Relaxed structures: HfW2TiSi4

In HfW2TiSi4, one Si atom in 16 (site 1 of 8) was replaced by Ge or As. All runs used one cell of 32 atoms, in which the atoms and the lattice relaxed.

HfW2TiSi4 (Pm), relaxed in r2SCAN:
{"group": "Pm", "cell": {"a": 6.101, "b": 4.012, "c": 9.786, "beta": 90.72}, "sites": [["Hf", "1a", 0.3264, 0, 0.3181], ["Hf", "1a", 0.8283, 0, 0.432], ["Si", "1a", 0.468, 0, 0.0678], ["Si", "1a", 0.4689, 0, 0.5882], ["Si", "1a", 0.9397, 0, 0.1669], ["Si", "1a", 0.9447, 0, 0.686], ["Si", "1b", 0.0395, 0.5, 0.3126], ["Si", "1b", 0.0465, 0.5, 0.8227], ["Si", "1b", 0.5425, 0.5, 0.4349], ["Si", "1b", 0.5434, 0.5, 0.9236], ["Ti", "1b", 0.1747, 0.5, 0.5727], ["Ti", "1b", 0.1764, 0.5, 0.0644], ["W", "1a", 0.3199, 0, 0.8232], ["W", "1a", 0.8205, 0, 0.9265], ["W", "1b", 0.6762, 0.5, 0.175], ["W", "1b", 0.6842, 0.5, 0.6855]]}

HfW2TiSi4 (Pm), relaxed in PBEsol:
{"group": "Pm", "cell": {"a": 6.051, "b": 4.011, "c": 9.765, "beta": 90.66}, "sites": [["Hf", "1b", 0.3269, 0.5, 0.3185], ["Hf", "1b", 0.8284, 0.5, 0.4314], ["Si", "1a", 0.0413, 0, 0.3143], ["Si", "1a", 0.0472, 0, 0.8236], ["Si", "1a", 0.5423, 0, 0.9235], ["Si", "1a", 0.5428, 0, 0.4334], ["Si", "1b", 0.4659, 0.5, 0.0688], ["Si", "1b", 0.4675, 0.5, 0.588], ["Si", "1b", 0.9413, 0.5, 0.1666], ["Si", "1b", 0.9457, 0.5, 0.6847], ["Ti", "1a", 0.175, 0, 0.5731], ["Ti", "1a", 0.1755, 0, 0.065], ["W", "1a", 0.6765, 0, 0.1746], ["W", "1a", 0.6833, 0, 0.6851], ["W", "1b", 0.3202, 0.5, 0.8236], ["W", "1b", 0.82, 0.5, 0.9258]]}

Ge substituting for Si (site 1 of 8) in HfW2TiSi4 (Pm), 1 in 16, relaxed in r2SCAN:
32
Lattice="-6.1066 4.0251 0.0405 6.1066 4.0251 -0.0405 0.0619 -4.0251 -9.7994" pbc="T T T"
W -4.954 0 -9.052
W 1.156 0 -9.082
Si 2.845 2.015 -9.07
Si -3.261 2.01 -9.029
Si -0.237 -2.015 -8.062
W -1.862 0 -8.106
W 4.195 0 -8.09
Si -0.237 2.015 -8.062
Si 0.391 0 -6.723
W -4.156 2.006 -6.694
W 1.951 2.02 -6.735
Si 0.372 4.025 -6.736
Si 3.238 0 -5.797
Ge -2.727 0 -5.748
Ti 5.087 1.949 -5.639
Ti -1.02 2.076 -5.598
Si 2.806 1.989 -4.258
Hf 1.055 0 -4.236
Si -3.3 2.036 -4.217
Hf 1.083 4.025 -4.242
Si -0.223 2.017 -3.058
Hf -1.972 4.025 -3.114
Hf 4.133 4.025 -3.123
Si -0.223 6.033 -3.058
W 1.981 2.013 -1.721
W 1.981 6.038 -1.721
Si 0.378 0 -1.638
Si 0.376 4.025 -1.637
Si -2.856 4.025 -0.659
Si 3.246 4.025 -0.679
Ti -1.075 2.004 -0.623
Ti -1.075 6.046 -0.623

Ge substituting for Si (site 1 of 8) in HfW2TiSi4 (Pm), 1 in 16, relaxed in PBEsol:
32
Lattice="-6.0561 4.0221 0.0377 6.0561 4.0221 -0.0377 0.0569 -4.0221 -9.7797" pbc="T T T"
W 1.144 0 -9.056
W -4.912 0 -9.029
Si -3.231 2.009 -9.01
Si 2.826 2.013 -9.048
Si -0.241 -2.014 -8.055
W -1.855 0 -8.093
W 4.156 0 -8.076
Si -0.241 2.014 -8.055
Si 0.376 0 -6.697
W -4.116 2.004 -6.679
W 1.94 2.018 -6.716
Si 0.363 4.022 -6.708
Si 3.219 0 -5.781
Ge -2.703 0 -5.736
Ti 5.039 1.95 -5.63
Ti -1.017 2.072 -5.593
Hf 1.044 0 -4.222
Si -3.277 2.033 -4.196
Si 2.779 1.989 -4.234
Hf 1.072 4.022 -4.227
Si -0.233 2.015 -3.069
Hf -1.959 4.022 -3.112
Hf 4.093 4.022 -3.12
Si -0.233 6.029 -3.069
W 1.961 2.01 -1.712
W 1.961 6.034 -1.712
Si 0.365 0 -1.631
Si 0.362 4.022 -1.629
Si -2.819 4.022 -0.67
Si 3.229 4.022 -0.687
Ti -1.062 2.002 -0.63
Ti -1.062 6.042 -0.63

As substituting for Si (site 1 of 8) in HfW2TiSi4 (Pm), 1 in 16, relaxed in r2SCAN:
32
Lattice="-6.0955 4.0476 0.0437 6.0955 4.0476 -0.0437 0.067 -4.0476 -9.7737" pbc="T T T"
W 1.172 0 -9.052
W -4.934 0 -9.015
Si -3.238 2.025 -9.003
Si 2.858 2.023 -9.047
W -1.866 0 -8.063
W 4.189 0 -8.086
Si -0.228 -2.022 -8.044
Si -0.228 2.022 -8.044
Si 0.4 0 -6.705
W -4.134 2.016 -6.667
W 1.961 2.032 -6.711
Si 0.353 4.048 -6.728
Si 3.234 0 -5.785
As -2.75 0 -5.738
Ti 5.069 1.966 -5.628
Ti -1.027 2.082 -5.585
Hf 1.043 0 -4.221
Si 2.79 1.959 -4.221
Si -3.305 2.089 -4.177
Hf 1.103 4.048 -4.248
Hf 4.12 4.048 -3.161
Si -0.216 2.031 -3.053
Hf -1.945 4.048 -3.099
Si -0.216 6.064 -3.053
W -4.122 2.044 -1.666
W 1.974 2.003 -1.71
Si 0.345 0 -1.624
Si 0.421 4.048 -1.64
Si 3.237 4.048 -0.703
Ti -1.071 2.039 -0.627
Si -2.845 4.048 -0.648
Ti -1.071 6.056 -0.627

As substituting for Si (site 1 of 8) in HfW2TiSi4 (Pm), 1 in 16, relaxed in PBEsol:
32
Lattice="-6.0424 4.0454 0.0405 6.0424 4.0454 -0.0405 0.0615 -4.0454 -9.755" pbc="T T T"
W -4.892 0 -8.993
W 1.16 0 -9.029
Si -3.208 2.024 -8.986
Si 2.834 2.022 -9.026
W 4.149 0 -8.071
Si -0.234 -2.021 -8.037
W -1.86 0 -8.049
Si -0.234 2.021 -8.037
Si 0.388 0 -6.68
W -4.092 2.015 -6.653
W 1.95 2.031 -6.694
Si 0.346 4.045 -6.701
Si 3.213 0 -5.769
As -2.725 0 -5.725
Ti 5.018 1.969 -5.621
Ti -1.025 2.076 -5.581
Hf 1.031 0 -4.207
Si 2.762 1.963 -4.2
Si -3.28 2.083 -4.159
Hf 1.089 4.045 -4.234
Hf 4.079 4.045 -3.158
Si -0.227 2.03 -3.064
Hf -1.934 4.045 -3.096
Si -0.227 6.061 -3.064
W 1.953 2.003 -1.7
W 1.953 6.088 -1.7
Si 0.332 0 -1.617
Si 0.406 4.045 -1.634
Si -2.81 4.045 -0.658
Si 3.224 4.045 -0.709
Ti -1.057 2.041 -0.634
Ti -1.057 6.05 -0.634
